Relaxed structures: BaAu4In6

One point defect at a time was put into BaAu4In6: Au-on-In antisite (11-fold site); Au vacancy (8-fold site); H interstitial. The perfect cell has 33 atoms. Its lattice was held, and the atoms relaxed.

BaAu4In6 (P-6m2), relaxed in r2SCAN:
{"group": "P-6m2", "cell": {"a": 8.224, "c": 4.42}, "sites": [["Au", "1c", "1/3", "2/3", 0], ["Au", "3k", 0.3951, 0.1976, 0.5], ["Ba", "1a", 0, 0, 0], ["In", "3j", 0.5362, 0.0723, 0], ["In", "3k", 0.2006, 0.4011, 0.5]]}

BaAu4In6 (P-6m2), relaxed in PBEsol:
{"group": "P-6m2", "cell": {"a": 8.109, "c": 4.421}, "sites": [["Au", "1c", "1/3", "2/3", 0], ["Au", "3k", 0.4059, 0.2029, 0.5], ["Ba", "1a", 0, 0, 0], ["In", "3j", 0.5354, 0.0707, 0], ["In", "3k", 0.1989, 0.3978, 0.5]]}

A neutral Au-on-In antisite (11-fold site) in BaAu4In6 (P-6m2), 33-atom cell, relaxed in r2SCAN:
33
Lattice="8.2238 0 4.4202 -4.1119 7.122 4.4202 -4.1119 -7.122 4.4202" pbc="T T T"
Au -1.592 -3.829 4.42
In 1.48 -3.797 4.431
Au 4.082 -2.399 4.438
Ba 0.023 0.002 4.413
In -2.461 3.302 4.373
In 2.476 3.305 4.447
Ba -4.102 7.101 4.427
In 4.133 0.48 4.467
Au 1.667 -5.689 6.636
In -4.014 -4.256 6.555
In -2.455 -1.469 6.564
In -5.755 -1.413 6.636
In 2.459 -1.432 6.624
Au -5.77 1.416 6.578
Au -2.464 1.4 6.625
Au 2.422 1.41 6.632
Au 5.86 1.365 6.63
In -0.035 2.861 6.629
Au -4.082 4.263 6.575
Au 4.102 4.32 6.629
In -1.627 5.688 6.63
In 1.617 5.721 6.631
Au -1.621 -5.718 6.686
In 4.157 -4.261 6.697
Au 0.001 -2.833 6.682
In 5.79 -1.517 6.706
Au -4.105 -2.335 8.823
Au 4.046 -2.336 8.84
Ba -0.029 0.017 8.84
In 4.124 0.528 8.811
In -4.196 0.617 8.829
In 2.488 3.325 8.814
In 1.605 -3.836 8.87

A neutral Au-on-In antisite (11-fold site) in BaAu4In6 (P-6m2), 33-atom cell, relaxed in PBEsol:
33
Lattice="8.1087 0 4.4215 -4.0544 7.0224 4.4215 -4.0544 -7.0224 4.4215" pbc="T T T"
Au -1.585 -3.766 4.421
In 1.475 -3.743 4.429
Au 4.015 -2.373 4.438
Ba 0.024 0.001 4.413
In -2.418 3.262 4.381
Ba -4.043 7.001 4.43
In 4.075 0.462 4.462
In 2.433 3.265 4.452
Au 1.6 -5.584 6.642
In -3.965 -4.212 6.563
In -5.687 -1.377 6.634
In -2.405 -1.438 6.565
In 2.404 -1.409 6.631
Au -5.632 1.438 6.59
Au -2.473 1.407 6.622
Au 2.444 1.415 6.63
Au 5.721 1.379 6.632
In -0.03 2.804 6.627
Au -4.034 4.136 6.584
Au 4.051 4.198 6.634
In -1.628 5.621 6.632
In 1.611 5.647 6.638
Au -1.544 -5.597 6.681
In 4.097 -4.221 6.699
Au -0.007 -2.864 6.674
In 5.72 -1.483 6.702
Au -4.046 -2.291 8.827
Au 4.005 -2.312 8.843
Ba -0.031 0.018 8.843
In 4.062 0.511 8.815
In -4.13 0.594 8.836
In 2.443 3.283 8.813
In 1.588 -3.774 8.871

A neutral Au vacancy (8-fold site) in BaAu4In6 (P-6m2), 33-atom cell, relaxed in r2SCAN:
32
Lattice="8.2238 0 4.4202 -4.1119 7.122 4.4202 -4.1119 -7.122 4.4202" pbc="T T T"
In 4.166 0.549 4.345
In -1.612 -3.821 4.441
Au -4.112 -2.355 4.426
Au 4.103 -2.369 4.42
Ba -0.011 0.007 4.42
In -4.098 0.526 4.437
In -2.505 3.286 4.403
Au -0.017 4.739 4.414
Ba -4.104 7.098 4.426
In 1.607 -3.882 4.496
Au -1.688 -5.733 6.637
In -4.118 -4.264 6.618
In 4.019 -4.285 6.647
Au 0.009 -2.794 6.624
In 5.755 -1.473 6.631
In -5.751 -1.428 6.63
In -2.478 -1.423 6.643
In 2.492 -1.406 6.61
Au -5.784 1.426 6.634
Au 2.496 1.426 6.616
Au 5.793 1.377 6.597
In 0.041 2.875 6.63
Au -4.099 4.248 6.645
Au 4.096 4.296 6.626
In 1.609 5.784 6.614
Au -2.408 1.417 6.663
In -1.648 5.667 6.65
In -1.609 -3.816 8.82
In 1.603 -3.839 8.796
Ba 0.025 0.005 8.835
In 2.49 3.31 8.84
In -4.098 0.532 8.885

A neutral Au vacancy (8-fold site) in BaAu4In6 (P-6m2), 33-atom cell, relaxed in PBEsol:
32
Lattice="8.1087 0 4.4215 -4.0544 7.0224 4.4215 -4.0544 -7.0224 4.4215" pbc="T T T"
In 4.122 0.534 4.317
In -1.602 -3.758 4.449
Au 4.047 -2.337 4.421
Ba -0.021 0.012 4.421
In -4.046 0.508 4.432
In -2.463 3.25 4.411
Au -0.019 4.683 4.423
Ba -4.031 6.99 4.44
In 1.598 -3.837 4.526
Au -1.639 -5.625 6.638
In 3.978 -4.263 6.648
In -4.082 -4.216 6.619
Au -0.003 -2.791 6.626
In -5.691 -1.396 6.632
In -2.444 -1.38 6.646
In 2.445 -1.371 6.598
In 5.685 -1.433 6.63
Au -5.635 1.435 6.646
Au 2.509 1.439 6.606
Au 5.64 1.4 6.595
In 0.029 2.815 6.635
Au 4.048 4.163 6.618
In 1.626 5.709 6.617
Au -2.447 1.437 6.669
Au -4.046 4.13 6.658
In -1.645 5.591 6.666
In -1.601 -3.756 8.815
In 1.589 -3.793 8.766
Au 4.043 -2.325 8.841
Ba 0.04 -0.004 8.825
In 2.451 3.266 8.843
In -4.029 0.52 8.92

A neutral H interstitial in BaAu4In6 (P-6m2), 33-atom cell, relaxed in r2SCAN:
34
Lattice="8.2238 0 4.4202 -4.1119 7.122 4.4202 -4.1119 -7.122 4.4202" pbc="T T T"
In 1.557 -3.819 4.421
Au -4.072 -2.389 4.434
Au 4.022 -2.413 4.435
Ba -0.001 -0.025 4.442
In -2.526 3.332 4.385
Au -0.017 4.754 4.429
In -1.574 -3.793 4.478
In 4.034 0.477 4.54
In 2.491 3.318 4.507
In 4.441 -4.124 6.63
In -5.726 -1.375 6.602
In 5.799 -1.345 6.578
Au -2.472 1.412 6.602
Au 5.84 1.446 6.617
Au -5.577 1.46 6.588
In -0.047 2.849 6.615
Au -4.137 4.28 6.618
Au 4.111 4.455 6.634
In -1.693 5.697 6.629
Au -1.67 -5.709 6.671
Au 1.33 -5.708 6.695
In -4.073 -4.252 6.673
Au 0.002 -2.88 6.713
In 2.439 -1.481 6.703
In -2.436 -1.432 6.654
Au 2.351 1.367 6.663
In 1.564 5.68 6.69
Ba 4.142 -6.996 8.802
In -4.151 0.488 8.827
In 4.148 0.498 8.762
In 2.519 3.324 8.751
In 1.599 -3.764 8.925
Ba -0.075 0.113 8.898
H -1.011 1.492 11.099

A neutral H interstitial in BaAu4In6 (P-6m2), 33-atom cell, relaxed in PBEsol:
34
Lattice="8.1087 0 4.4215 -4.0544 7.0224 4.4215 -4.0544 -7.0224 4.4215" pbc="T T T"
Ba -4.038 -6.94 4.403
In 1.564 -3.756 4.432
Au 4.003 -2.361 4.443
Au -4.027 -2.337 4.434
Ba 0.004 0.011 4.445
In -2.482 3.293 4.412
Au -0.017 4.682 4.427
In -1.569 -3.729 4.466
In 3.994 0.476 4.507
In 2.448 3.279 4.464
In 4.286 -4.096 6.644
In -5.683 -1.352 6.616
In 5.735 -1.313 6.616
Au -2.475 1.432 6.623
Au -5.513 1.472 6.615
Au 5.655 1.475 6.632
In -0.027 2.793 6.633
Au -4.067 4.173 6.639
Au 4.052 4.263 6.625
In -1.672 5.633 6.643
Au -1.61 -5.594 6.661
Au 1.327 -5.585 6.675
In -4.042 -4.212 6.656
Au 0.001 -2.857 6.684
In -2.397 -1.386 6.653
In 2.398 -1.405 6.68
Au 2.427 1.432 6.663
In 1.577 5.602 6.667
In -4.098 0.481 8.831
In 4.075 0.499 8.808
In 2.477 3.297 8.804
In 1.592 -3.713 8.886
Ba -0.041 0.082 8.881
H -0.991 1.263 11.086
